Relaxed structures: NaCl

Films of NaCl with (001) faces were cut to different thicknesses. Each has the bulk's composition, and bare surfaces. The in-plane lattice was held at the bulk's, and all atoms relaxed.

NaCl (Fm-3m), relaxed in vdW-DF-cx (SIESTA):
{"group": "Fm-3m", "cell": {"a": 5.678}, "sites": [["Cl", "4b", 0, 0, 0.5], ["Na", "4a", 0, 0, 0]]}

The (001) surface of NaCl (Fm-3m), 5.6 Å film, relaxed in r2SCAN (VASP) (doubtful):
4
Lattice="3.95 0 0 0 3.95 0 0 0 15.7972" pbc="T T F"
Cl 0 0 6.441
Na 1.975 1.975 6.604
Na 0 0 9.193
Cl 1.975 1.975 9.356

The (001) surface of NaCl (Fm-3m), 5.6 Å film, relaxed in PBEsol (Quantum ESPRESSO):
4
Lattice="3.9672 0 0 0 3.9672 0 0 0 15.7972" pbc="T T F"
Cl 0 0 6.442
Na 1.984 1.984 6.588
Na 0 0 9.209
Cl 1.984 1.984 9.355

The (001) surface of NaCl (Fm-3m), 5.6 Å film, relaxed in PBE (GPAW):
4
Lattice="4.0155 0 0 0 4.0155 0 0 0 15.7972" pbc="T T F"
Cl 0 0 6.419
Na 2.008 2.008 6.577
Na 0 0 9.22
Cl 2.008 2.008 9.378

The (001) surface of NaCl (Fm-3m), 5.6 Å film, relaxed in vdW-DF-cx (SIESTA):
4
Lattice="4.0154 0 0 0 4.0154 0 0 0 15.7972" pbc="T T F"
Cl 0 0 6.424
Na 2.008 2.008 6.558
Na 0 0 9.239
Cl 2.008 2.008 9.373

The (001) surface of NaCl (Fm-3m), 8.4 Å film, relaxed in r2SCAN (VASP) (doubtful):
6
Lattice="3.95 0 0 0 3.95 0 0 0 18.5943" pbc="T T F"
Cl 0 0 6.465
Na 1.975 1.975 6.556
Na 0 0 9.297
Cl 1.975 1.975 9.297
Na 1.975 1.975 12.038
Cl 0 0 12.129

The (001) surface of NaCl (Fm-3m), 8.4 Å film, relaxed in PBEsol (Quantum ESPRESSO):
6
Lattice="3.9672 0 0 0 3.9672 0 0 0 18.5943" pbc="T T F"
Cl 0 0 6.458
Na 1.984 1.984 6.546
Na 0 0 9.297
Cl 1.984 1.984 9.297
Na 1.984 1.984 12.048
Cl 0 0 12.136

The (001) surface of NaCl (Fm-3m), 8.4 Å film, relaxed in PBE (GPAW):
6
Lattice="4.0155 0 0 0 4.0155 0 0 0 18.5943" pbc="T T F"
Cl 0 0 6.409
Na 2.008 2.008 6.51
Na 0 0 9.297
Cl 2.008 2.008 9.297
Na 2.008 2.008 12.084
Cl 0 0 12.185

The (001) surface of NaCl (Fm-3m), 8.4 Å film, relaxed in vdW-DF-cx (SIESTA):
6
Lattice="4.0154 0 0 0 4.0154 0 0 0 18.5943" pbc="T T F"
Cl 0 0 6.427
Na 2.008 2.008 6.507
Na 0 0 9.297
Cl 2.008 2.008 9.297
Na 2.008 2.008 12.087
Cl 0 0 12.167

The (001) surface of NaCl (Fm-3m), 11.2 Å film, relaxed in PBEsol (Quantum ESPRESSO):
8
Lattice="3.9672 0 0 0 3.9672 0 0 0 21.3915" pbc="T T F"
Cl 0 0 6.449
Na 1.984 1.984 6.551
Na 0 0 9.267
Cl 1.984 1.984 9.309
Cl 0 0 12.082
Na 1.984 1.984 12.124
Na 0 0 14.84
Cl 1.984 1.984 14.943

The (001) surface of NaCl (Fm-3m), 11.2 Å film, relaxed in PBE (GPAW):
8
Lattice="4.0155 0 0 0 4.0155 0 0 0 21.3915" pbc="T T F"
Cl 0 0 6.383
Na 2.008 2.008 6.498
Na 0 0 9.246
Cl 2.008 2.008 9.288
Cl 0 0 12.103
Na 2.008 2.008 12.146
Na 0 0 14.894
Cl 2.008 2.008 15.009

The (001) surface of NaCl (Fm-3m), 11.2 Å film, relaxed in vdW-DF-cx (SIESTA):
8
Lattice="4.0154 0 0 0 4.0154 0 0 0 21.3915" pbc="T T F"
Cl 0 0 6.401
Na 2.008 2.008 6.492
Na 0 0 9.256
Cl 2.008 2.008 9.293
Cl 0 0 12.098
Na 2.008 2.008 12.135
Na 0 0 14.9
Cl 2.008 2.008 14.99

The (001) surface of NaCl (Fm-3m), 14.0 Å film, relaxed in r2SCAN (VASP) (doubtful):
10
Lattice="3.95 0 0 0 3.95 0 0 0 24.1886" pbc="T T F"
Cl 0 0 6.467
Na 1.975 1.975 6.57
Na 0 0 9.285
Cl 1.975 1.975 9.312
Cl 0 0 12.094
Na 1.975 1.975 12.094
Na 0 0 14.903
Cl 1.975 1.975 14.876
Na 1.975 1.975 17.619
Cl 0 0 17.722

The (001) surface of NaCl (Fm-3m), 14.0 Å film, relaxed in PBEsol (Quantum ESPRESSO):
10
Lattice="3.9672 0 0 0 3.9672 0 0 0 24.1886" pbc="T T F"
Cl 0 0 6.447
Na 1.984 1.984 6.546
Na 0 0 9.27
Cl 1.984 1.984 9.301
Cl 0 0 12.094
Na 1.984 1.984 12.094
Na 0 0 14.918
Cl 1.984 1.984 14.888
Na 1.984 1.984 17.642
Cl 0 0 17.741

The (001) surface of NaCl (Fm-3m), 14.0 Å film, relaxed in PBE (GPAW):
10
Lattice="4.0155 0 0 0 4.0155 0 0 0 24.1886" pbc="T T F"
Cl 0 0 6.351
Na 2.008 2.008 6.462
Na 0 0 9.221
Cl 2.008 2.008 9.253
Cl 0 0 12.094
Na 2.008 2.008 12.094
Cl 2.008 2.008 14.936
Na 0 0 14.968
Na 2.008 2.008 17.726
Cl 0 0 17.837

The (001) surface of NaCl (Fm-3m), 14.0 Å film, relaxed in vdW-DF-cx (SIESTA):
10
Lattice="4.0154 0 0 0 4.0154 0 0 0 24.1886" pbc="T T F"
Cl 0 0 6.384
Na 2.008 2.008 6.473
Na 0 0 9.243
Cl 2.008 2.008 9.27
Cl 0 0 12.094
Na 2.008 2.008 12.094
Na 0 0 14.946
Cl 2.008 2.008 14.918
Na 2.008 2.008 17.715
Cl 0 0 17.804
